InAl3Bi4 (Cm)

InAl3Bi4 was modelled from InAl3Sb4 (Cm; itself made from AlSb by substitution) by replacing Sb by Bi.

The geometry is from r2SCAN (our DFT code, 500 eV cutoff) under symmetry constraints. Values from PBEsol (our DFT code) and the machine-learned potential PET-OMAD-S follow a separate relaxation.

Computing times, on virtual CPUs of a shared AMD EPYC server
Method | k-points | One run
r2SCAN (our DFT code) | 6×6×4 | 2.1 min on 1 CPU
r2SCAN (VASP) | 6×6×4 | not given
PBEsol (our DFT code) | 6×6×4 | 70 s on 1 CPU
r2SCAN+D4 (VASP) | 6×6×4 | not given
HSE06 (our DFT code) | 4×4×3 | 2 min on 2 CPUs
PBE0+SOC (our DFT code) | 4×4×3 | 2.8 min on 12 CPUs
PET-OMAD-S | n/a | under 1 s on 1 CPU
One run is the wall time to compute the 8-atom cell from scratch, at fixed geometry with those k-points, plus any analysis of its bands, orbitals and charges, which differs between methods. Semilocal runs correct the energies, forces and stresses of HSE06 (our DFT code) and PBE0+SOC (our DFT code) for a coarse k-mesh, and a single run's time leaves them out.

The crystal is monoclinic (Cm). Its primitive cell in JSON:
{"lattice_angstrom": [[7.5773, -2.2863, -0.002], [7.5773, 2.2863, -0.002], [-1.3798, 0.0, 7.7927]], "species": ["Al", "Al", "Al", "In", "Bi", "Bi", "Bi", "Bi"], "fractional": [[0.002, 0.002, 0.0045], [0.4986, 0.4986, 0.4961], [0.75, 0.75, 0.2503], [0.2492, 0.2492, 0.7488], [0.5646, 0.5646, 0.1884], [0.054, 0.054, 0.6848], [0.8178, 0.8178, 0.9519], [0.3138, 0.3138, 0.4253]]}

At 0 K, r2SCAN finds no imaginary vibration at the zone centre.

Property | r2SCAN | PBEsol | PET-OMAD-S
Formation energy (eV/atom) | −0.017 | 0.099 | 0.101
Volume per atom (Å³) | 33.75 | 33.40 | 33.38
Bulk modulus (GPa) | n/a | 41 | 36
Shear modulus (GPa) | n/a | 20 | 20
Debye temperature from elasticity (K) | n/a | 181 | 180
Highest TO phonon at Γ (cm⁻¹) | 291 | 285 | 282

It has no band gap in r2SCAN. It has none in HSE06 either. GAM in the program VASP disagrees on the formation energy, giving 0.498 eV/atom.